Trigonal GaAl5N3As3 from first principles

This crystal was derived from GaAl5N3P3 (P3m1; itself made from AlN by substitution) by replacing P by As.

Method
Structure relaxed by PBEsol in our DFT code. Relaxed separately: the machine-learned potential MACE-MPA-0 and r2SCAN (our DFT code).

Computing times, on virtual CPUs of a shared Intel Xeon (Granite Rapids) server
Method | k-points | One run
PBEsol (our DFT code) | 11×11×2 | 97 s on 1 CPU
r2SCAN (our DFT code) | 11×11×2 | 73 s on 1 CPU
HSE06 (VASP) | 6×6×1 | not given
MACE-MPA-0 | n/a | under 1 s on 1 CPU
One run is the wall time to compute the 12-atom cell from scratch, at fixed geometry with those k-points, plus any analysis of its bands, orbitals and charges, which differs between methods.

The density of states is a broadened average over interpolated bands, and can be 20% or more from the value at the Fermi level itself.

Properties
Property | PBEsol | MACE-MPA-0 | r2SCAN
Formation energy (eV/atom) | −0.516 | −0.635 | n/a
Volume per atom (Å³) | 15.87 | 16.03 | 15.94
Bulk modulus (GPa) | 103 | 106 | 108
Density of states within 0.4 eV of E_F (states/eV per atom) | 0.11 | n/a | 0.06
Shear modulus (GPa) | 45 | 36 | 53
Debye temperature from elasticity (K) | 437 | 396 | 476
Highest phonon at Γ (cm⁻¹) | 705 | 726 | 738

It has no band gap in PBEsol.

Stability
At 0 K, PBEsol finds no imaginary vibration at the zone centre.

Structure
The crystal is trigonal (P3m1). Its primitive cell in fractional coordinates:
a, b, c = 3.538, 3.538, 17.57 Å; α, β, γ = 90°, 90°, 120°
N 0 0 0.6138
N 0.6667 0.3333 0.4843
N 0 0 0.949
Al 0.6667 0.3333 0.3764
Al 0 0 0.5075
Al 0.6667 0.3333 0.6358
Al 0 0 0.8409
Al 0.6667 0.3333 0.9725
As 0 0 0.3132
As 0.6667 0.3333 0.1136
As 0.6667 0.3333 0.7767
Ga 0 0 0.1764